Relaxed structures: TiAs

Biaxial strain was applied to TiAs in the (0001) plane. Positive strain is tensile. The atoms and the rest of the lattice relaxed, so that the only stress is the imposed one.

TiAs (P63/mmc), -2% biaxial strain in the (0001) plane, relaxed in PBE (VASP):
{"group": "P6_3/mmc", "cell": {"a": 3.578, "c": 12.325}, "sites": [["As", "2a", 0, 0, 0], ["As", "2d", "1/3", "2/3", 0.75], ["Ti", "4f", "1/3", "2/3", 0.1177]]}

TiAs (P63/mmc), -1% biaxial strain in the (0001) plane, relaxed in PBE (VASP):
{"group": "P6_3/mmc", "cell": {"a": 3.614, "c": 12.209}, "sites": [["As", "2a", 0, 0, 0], ["As", "2d", "1/3", "2/3", 0.75], ["Ti", "4f", "1/3", "2/3", 0.1175]]}

TiAs (P63/mmc), +1% biaxial strain in the (0001) plane, relaxed in PBE (VASP):
{"group": "P6_3/mmc", "cell": {"a": 3.687, "c": 11.988}, "sites": [["As", "2a", 0, 0, 0], ["As", "2d", "1/3", "2/3", 0.75], ["Ti", "4f", "1/3", "2/3", 0.1171]]}

TiAs (P63/mmc), +2% biaxial strain in the (0001) plane, relaxed in PBE (VASP):
{"group": "P6_3/mmc", "cell": {"a": 3.724, "c": 11.885}, "sites": [["As", "2a", 0, 0, 0], ["As", "2d", "1/3", "2/3", 0.75], ["Ti", "4f", "1/3", "2/3", 0.117]]}

TiAs (P63/mmc), +2% biaxial strain in the (0001) plane, relaxed in r2SCAN (VASP):
{"group": "P6_3/mmc", "cell": {"a": 3.714, "c": 11.849}, "sites": [["As", "2a", 0, 0, 0], ["As", "2d", "1/3", "2/3", 0.75], ["Ti", "4f", "1/3", "2/3", 0.1173]]}

TiAs (P63/mmc), +2% biaxial strain in the (0001) plane, other dimensions held, relaxed in PBE (VASP):
{"group": "P6_3/mmc", "cell": {"a": 3.724, "c": 12.096}, "sites": [["As", "2a", 0, 0, 0], ["As", "2d", "1/3", "2/3", 0.75], ["Ti", "4f", "1/3", "2/3", 0.1171]]}
